Relaxed structures: MnCoS2

Films of MnCoS2 with (10-10) faces were cut to different thicknesses. Each has the bulk's composition, and bare surfaces. The in-plane lattice was held at the bulk's, and all atoms relaxed.

The (10-10) surface of MnCoS2 (P-3m1), 5.7 Å film, spin-polarized, relaxed in PBEsol (VASP):
8
Lattice="3.2701 0 0 0 5.3436 0 0 0 17.721" pbc="T T F"
S 0 1.327 6.59
Co 1.635 2.579 7.69
Mn 1.635 0.121 7.77
S 0 3.945 8.175
S 1.635 1.399 9.546
Co 0 2.765 10.031
Mn 0 5.222 9.951
S 1.635 4.017 11.131

The (10-10) surface of MnCoS2 (P-3m1), 8.5 Å film, spin-polarized, relaxed in PBEsol (VASP):
12
Lattice="3.2701 0 0 0 5.3436 0 0 0 20.5537" pbc="T T F"
S 0 1.375 6.557
Co 1.635 2.616 7.604
Mn 1.635 0.063 7.661
S 0 3.92 8.317
S 1.635 1.409 9.419
Mn 0 0 10.277
Co 0 2.672 10.277
S 1.635 3.934 11.135
S 0 1.424 12.236
Co 1.635 2.727 12.949
Mn 1.635 5.281 12.892
S 0 3.968 13.997

The (10-10) surface of MnCoS2 (P-3m1), 11.3 Å film, spin-polarized, relaxed in PBEsol (VASP):
16
Lattice="3.2701 0 0 0 5.3436 0 0 0 23.3863" pbc="T T F"
S 0 1.375 6.564
Co 1.635 2.638 7.589
Mn 1.635 0.085 7.692
S 0 3.928 8.33
S 1.635 1.457 9.42
Mn 0 0.014 10.195
Co 0 2.685 10.316
S 1.635 4.003 11.215
S 0 1.341 12.172
Co 1.635 2.659 13.07
Mn 1.635 5.33 13.191
S 0 3.886 13.966
S 1.635 1.415 15.056
Mn 0 5.258 15.694
Co 0 2.706 15.797
S 1.635 3.969 16.822
